Computed properties of Mg2Zr3In3 (C222)

Mg2Zr3In3 was modelled from MgZr3 (I4/mmm) by replacing 50% of the Zr by In in an ordered pattern.

We optimised the atoms and lattice with plane-wave r2SCAN in our DFT code, keeping the symmetry. For comparison we relaxed it with the hybrid HSE06 (our DFT code), PBEsol (our DFT code) and the machine-learned potential MACE-MPA-0.

Computing times, on virtual CPUs of a shared AMD EPYC server
Method | k-points | One run
r2SCAN (our DFT code) | 10×10×8 | 5.7 min on 1 CPU
PBEsol (our DFT code) | 10×10×8 | 3.1 min on 1 CPU
r2SCAN+SOC (our DFT code) | 10×10×8 | 7 min on 4 CPUs
HSE12s (our DFT code) | 8×8×7 | 3.5 min on 16 CPUs
HSE06 (our DFT code) | 8×8×7 | 3.9 min on 16 CPUs
MACE-MPA-0 | n/a | under 1 s on 1 CPU
One run is the wall time to compute the 8-atom cell from scratch, at fixed geometry with those k-points, plus any analysis of its bands, orbitals and charges, which differs between methods.

A machine-learned potential finds that this structure, once disturbed, distorts and gains at least 51 meV per atom. HSE06 tends to make a metal's bands too wide and its moments too large, so a GGA is often nearer to measurement. The density of states is a broadened average over interpolated bands, and can be 20% or more from the value at the Fermi level itself. The k-mesh alone changes the proportions of a cell here by 1.3%, so axial ratios and single lattice constants are uncertain by about that much.

The crystal is orthorhombic (C222). Its primitive cell in POSCAR format:
Mg2Zr3In3
1.0
-2.1537 2.1537 -4.9079
2.1537 -2.1537 -4.9079
-4.2476 -4.2476 0
Mg Zr In
2 3 3
Direct
0 0 0
0.5 0.5 0.5
0.5 0.5 0
0.5 0 0.7386
0 0.5 0.2614
0 0 0.5
0 0.5 0.7699
0.5 0 0.2301

Formation energy (eV/atom): r2SCAN gives −0.145, HSE06 gives −0.122, PBEsol gives −0.116, MACE-MPA-0 gives −0.096
Volume per atom (Å³): r2SCAN gives 22.45, HSE06 gives 22.44, PBEsol gives 21.75, MACE-MPA-0 gives 22.33
Density of states within 0.4 eV of E_F (states/eV per atom): r2SCAN gives 0.82, HSE06 gives 0.63, PBEsol gives 0.92

It has no band gap in r2SCAN, and the states at the Fermi level are mainly Zr d. It has none in HSE12s or HSE06 either. VdW-DF2 in the program VASP disagrees on the volume per atom, giving 24.08 Å³.

At 0 K, r2SCAN finds a vibration that is very soft or unstable.